Relaxed structures: Bi2TeSe

In Bi2TeSe, every Bi atom was replaced by Sc or Sb. Each began in the structure of Bi2TeSe, and the atoms and the lattice relaxed within its symmetry.

Bi2TeSe (P3m1), relaxed in PBE+D3(BJ):
{"group": "P3m1", "cell": {"a": 4.319, "c": 23.25}, "sites": [["Bi", "1a", 0, 0, 0.4641], ["Bi", "1a", 0, 0, 0.7222], ["Bi", "1b", "1/3", "2/3", 0.1231], ["Bi", "1b", "1/3", "2/3", 0.8781], ["Bi", "1c", "2/3", "1/3", 0.2796], ["Bi", "1c", "2/3", "1/3", 0.5384], ["Se", "1a", 0, 0, 0.203], ["Se", "1a", 0, 0, 0.9417], ["Se", "1c", "2/3", "1/3", 0.7998], ["Te", "1b", "1/3", "2/3", 0.3564], ["Te", "1b", "1/3", "2/3", 0.6458], ["Te", "1c", "2/3", "1/3", 0.0479]]}

Sc2TeSe (P3m1), relaxed in PBE+D3(BJ):
{"group": "P3m1", "cell": {"a": 3.844, "c": 22.369}, "sites": [["Sc", "1a", 0, 0, 0.4481], ["Sc", "1a", 0, 0, 0.7188], ["Sc", "1b", "1/3", "2/3", 0.1376], ["Sc", "1b", "1/3", "2/3", 0.8668], ["Sc", "1c", "2/3", "1/3", 0.2822], ["Sc", "1c", "2/3", "1/3", 0.5538], ["Se", "1a", 0, 0, 0.2124], ["Se", "1a", 0, 0, 0.928], ["Se", "1c", "2/3", "1/3", 0.7895], ["Te", "1b", "1/3", "2/3", 0.3639], ["Te", "1b", "1/3", "2/3", 0.6376], ["Te", "1c", "2/3", "1/3", 0.0613]]}

Sb2TeSe (P3m1), relaxed in PBE+D3(BJ):
{"group": "P3m1", "cell": {"a": 4.19, "c": 22.817}, "sites": [["Sb", "1a", 0, 0, 0.4661], ["Sb", "1a", 0, 0, 0.7207], ["Sb", "1b", "1/3", "2/3", 0.1258], ["Sb", "1b", "1/3", "2/3", 0.8755], ["Sb", "1c", "2/3", "1/3", 0.281], ["Sb", "1c", "2/3", "1/3", 0.536], ["Se", "1a", 0, 0, 0.2047], ["Se", "1a", 0, 0, 0.9402], ["Se", "1c", "2/3", "1/3", 0.7981], ["Te", "1b", "1/3", "2/3", 0.3583], ["Te", "1b", "1/3", "2/3", 0.6437], ["Te", "1c", "2/3", "1/3", 0.0499]]}

Sb2TeSe (P3m1), held on the lattice of Bi2TeSe, relaxed in PBE+D3(BJ):
{"group": "P3m1", "cell": {"a": 4.319, "c": 23.249}, "sites": [["Sb", "1a", 0, 0, 0.4679], ["Sb", "1a", 0, 0, 0.7205], ["Sb", "1b", "1/3", "2/3", 0.1299], ["Sb", "1b", "1/3", "2/3", 0.8717], ["Sb", "1c", "2/3", "1/3", 0.2812], ["Sb", "1c", "2/3", "1/3", 0.5348], ["Se", "1a", 0, 0, 0.2068], ["Se", "1a", 0, 0, 0.933], ["Se", "1c", "2/3", "1/3", 0.7955], ["Te", "1b", "1/3", "2/3", 0.3554], ["Te", "1b", "1/3", "2/3", 0.6464], ["Te", "1c", "2/3", "1/3", 0.0568]]}
